Crystal record: Pb4TeSSe2 (P21/m)

This crystal was derived from Pb2SSe (Pmn21; itself made from GeSe by substitution) by making a 2 + 2 superlattice of S and Te (100) planes ({110} on the underlying cubic axes).

How was it computed?
We optimised the atoms and lattice with plane-wave PBEsol, keeping the symmetry. For comparison we relaxed it with the machine-learned potential SevenNet-l3i5.

Computing times, on virtual CPUs of a shared Intel Xeon (Granite Rapids) server
Method | k-points | One run
PBEsol | 6×3×2 | 2.9 min on 1 CPU
SevenNet-l3i5 | n/a | under 1 s on 1 CPU
One run is the wall time to compute the 16-atom cell from scratch, at fixed geometry with those k-points, plus any analysis of its bands, orbitals and charges, which differs between methods.

Spin-orbit coupling is left out of the properties listed below, though the crystal holds Pb and Te. The formation energy's elemental references include the S8 molecule.

Where are the atoms?
data_Pb4TeSSe2
_symmetry_space_group_name_H-M 'P21/m'
_symmetry_Int_Tables_number 11
_cell_length_a 8.665
_cell_length_b 4.33
_cell_length_c 12.332
_cell_angle_alpha 90
_cell_angle_beta 90.03
_cell_angle_gamma 90
loop_
_atom_site_label
_atom_site_fract_x
_atom_site_fract_y
_atom_site_fract_z
Te1 0.3771 0.25 0.1247
S1 0.8781 0.25 0.1262
Se1 0.3743 0.25 0.6245
Se2 0.1241 0.75 0.375
Pb1 0.3735 0.25 0.3802
Pb2 0.8767 0.25 0.3728
Pb3 0.3527 0.25 0.8686
Pb4 0.109 0.75 0.1221

What does the calculation predict?
Property | PBEsol | SevenNet-l3i5
Band gap (eV) | 0.26 | n/a
Formation energy (eV/atom) | −0.488 | −0.516
Volume per atom (Å³) | 28.92 | 30.59

The PBEsol gap is so narrow that the bands may be crossed or inverted.

What is known of its stability?
At 0 K, SevenNet-l3i5 finds a vibration that is very soft or unstable.